Computed properties of AuGeSb (F-43m)

This crystal was built from AuSnSb (F-43m) by replacing Sn by Ge.

r2SCAN: meta-GGA DFT (VASP), gave the structure
HSE06: hybrid DFT (VASP), relaxed for itself
PBEsol: plane-wave DFT (GPAW), relaxed for itself
RPA@r2SCAN: random-phase approximation (VASP), at the r2SCAN geometry

Computing times, on virtual CPUs of a shared Intel Xeon server
Method | k-points | One run
r2SCAN (VASP) | 10×10×10 | not given
r2SCAN (GPAW) | 10×10×10 | 2 min on 2 CPUs
PBEsol (GPAW) | 10×10×10 | 41 s on 2 CPUs
OFR2 (VASP) | 10×10×10 | not given
MS2 (GPAW) | 10×10×10 | 79 s on 2 CPUs
HSE06 (VASP) | 8×8×8 | not given
RPA@r2SCAN (VASP) | n/a | not given
One run is the wall time to compute the 3-atom cell from scratch, at fixed geometry with those k-points, plus any analysis of its bands, orbitals and charges, which differs between methods. HSE06 (VASP) takes its exact exchange from every second k-point along each axis. The RPA's time for a cell covers about twenty starts of its program, on the primitive cell and several k-meshes, which count as one run.

The RPA's numerical error is about 5 meV per atom in a crystal with a clear gap and 15 in one without, or at times three times that, so it doesn't resolve smaller differences. The Fermi velocity is from interpolated bands, which at times puts it 10 to 20% too low. HSE06 tends to make a metal's bands too wide and its moments too large, so a GGA is often nearer to measurement. The density of states is a broadened average over interpolated bands, and can be 20% or more from the value at the Fermi level itself.

{"space_group": "F-43m (No. 216)", "abc_angstrom": [6.548, 6.548, 6.548], "angles": [90, 90, 90], "sites": [["Ge", "4c", 0.25, 0.25, 0.25], ["Sb", "4d", 0.25, 0.25, 0.75], ["Au", "4a", 0, 0, 0]]}

At 0 K, PBEsol finds no imaginary vibration at the zone centre. In r2SCAN it is unstable against its elements.

Formation energy (eV/atom): r2SCAN gives 0.150, HSE06 gives 0.118, PBEsol gives 0.023, RPA@r2SCAN gives 0.210
Volume per atom (Å³): r2SCAN gives 23.40, HSE06 gives 23.41, PBEsol gives 22.90
Bulk modulus (GPa): r2SCAN gives 86, PBEsol gives 90
Density of states at E_F (states/eV per atom): r2SCAN gives 0.25, HSE06 gives 0.19, PBEsol gives 0.27
Shear modulus (GPa): r2SCAN gives 16, PBEsol gives 20
Debye temperature from elasticity (K): r2SCAN gives 157, PBEsol gives 174
Highest phonon at Γ (cm⁻¹): PBEsol gives 120
Mean Fermi velocity (10⁵ m/s): r2SCAN gives 7.7, HSE06 gives 9.3, PBEsol gives 7.8

It has no band gap in r2SCAN. It has none in HSE06 either. The machine-learned potential PET-OMat-S disagrees on the Debye temperature from elasticity, giving 99 K.